Sc3Co2Ga2P4 (P-3m1)

The starting structure is that of Ca3Cu2Zn2P4 (P-3m1), with Cu replaced by Co, Zn replaced by Ga, and Ca replaced by Sc.

Method
VASP relaxed the atoms and the lattice in PBE, with PBE PAW potentials (P, Sc_sv, Co, Ga_d), a 520 eV cutoff, Gaussian smearing of 0.1 eV and 8×8×2 k-points along the computed cell's own vectors. The spins are collinear and spin–orbit coupling is left out, so no moment has an orbital part. An atom's moment is the part within a sphere round it, so the atoms' moments needn't add up to the cell's.

Computing times, on virtual CPUs of a shared Intel Xeon server
Method | k-points | Work | Runs | Total CPU time
PBE (VASP) | 8×8×2 | 1 cell of 11 atoms, relaxed | 8 | 5.5 h
A total includes any relaxation, mostly from another method's geometry, and further runs for band edges, spin states, other properties or references, whose cells and meshes can differ.

A machine-learned potential finds that the relaxed structure, once disturbed, distorts and gains about 30 meV per atom or more. The atoms moved far, or the cell changed much in shape, as it relaxed. So its bonds may not be those of the starting structure. The PBE formation energy is against the pure elements, each relaxed by the same method, and has no fitted corrections. In a test on known compounds, such values lay typically 0.05 eV per atom from measured enthalpies, and over 0.18 in one case of ten. It doesn't show whether the crystal is stable against other compounds.

Results
Property | Method and value
Net spin moment of the 11-atom cell | PBE gives 0.00 μB
Formation energy | PBE gives −0.822 eV/atom
Volume | PBE gives 17.31 Å³ per atom

In PBE the state given has no atom with a moment of 0.1 μB or more, and no gap or one of under 0.1 eV. Its spins started with sizes of 2.5 μB on Co. The crystal was first relaxed from a start with parallel spins, and two other patterns of signs were then tried at that geometry. Both ended with much the same moments as the first. An order that wasn't tried may lie lower. The relaxation kept the symmetry of the atoms and their starting spins. Any distortions of under 0.02 Å were then averaged out.

Structure
The crystal is trigonal, P-3m1 (No. 164), with a = 3.895 Å, c = 14.491 Å. These and the sites are of the conventional cell, and the computed one has 11 atoms.

Element | Site | Position | Spin moment in PBE (μB)
P | 2d | 1/3, 2/3, 0.1116 | 0.00
P | 2d | 2/3, 1/3, 0.3166 | 0.00
Sc | 2c | 0, 0, 0.2278 | 0.00
Sc | 1a | 0, 0, 0 | 0.00
Co | 2d | 2/3, 1/3, 0.1401 | 0.00
Ga | 2d | 1/3, 2/3, 0.4183 | 0.00